Hexagonal IrPdGe from first principles

The starting structure is that of PdNiSi (P-62m), with Si replaced by Ge and Ni replaced by Ir.

Method
PBE: plane-wave DFT (VASP), gave the structure
SevenNet-l3i5: machine-learned potential, relaxed for itself
MS2: meta-GGA DFT (VASP), relaxed for itself

Computing times, on virtual CPUs of a shared server
Method | k-points | One run
PBE (VASP) | 5×5×8 | 2.4 min on 1 CPU
MS2 (VASP) | 5×5×8 | 4.2 min on 1 CPU
SevenNet-l3i5 | n/a | 1 s on 1 CPU
One run is the wall time to compute the 9-atom cell from scratch, at fixed geometry with those k-points, plus any analysis of its bands, orbitals and charges, which differs between methods.

The density of states is a broadened average over interpolated bands, and can be 20% or more from the value at the Fermi level itself.

Structure
The crystal is hexagonal (P-62m). Its primitive cell in extended XYZ format, in Å:
9
Lattice="6.4753 0 0 -3.2376 5.6078 0 0 0 3.8285" pbc="T T T"
Ge 3.238 1.869 3.828
Ge 0 3.739 3.828
Ge 0 0 1.914
Pd 1.312 2.273 1.914
Pd 3.851 0 1.914
Pd -1.925 3.335 1.914
Ir 2.398 4.154 0
Ir 1.679 0 0
Ir -0.839 1.454 0

Stability
At 0 K, SevenNet-l3i5 finds a vibration that is very soft or unstable.

Properties
Method | Formation energy (eV/atom) | Volume per atom (Å³) | Bulk modulus (GPa) | Density of states at E_F (states/eV per atom)
PBE | −0.251 | 15.45 | n/a | 0.65
SevenNet-l3i5 | −0.319 | 15.43 | 179 | n/a
MS2 | −0.290 | 14.81 | n/a | 0.66

It has no band gap in PBE, and the states at the Fermi level are mainly Ir d and Pd d.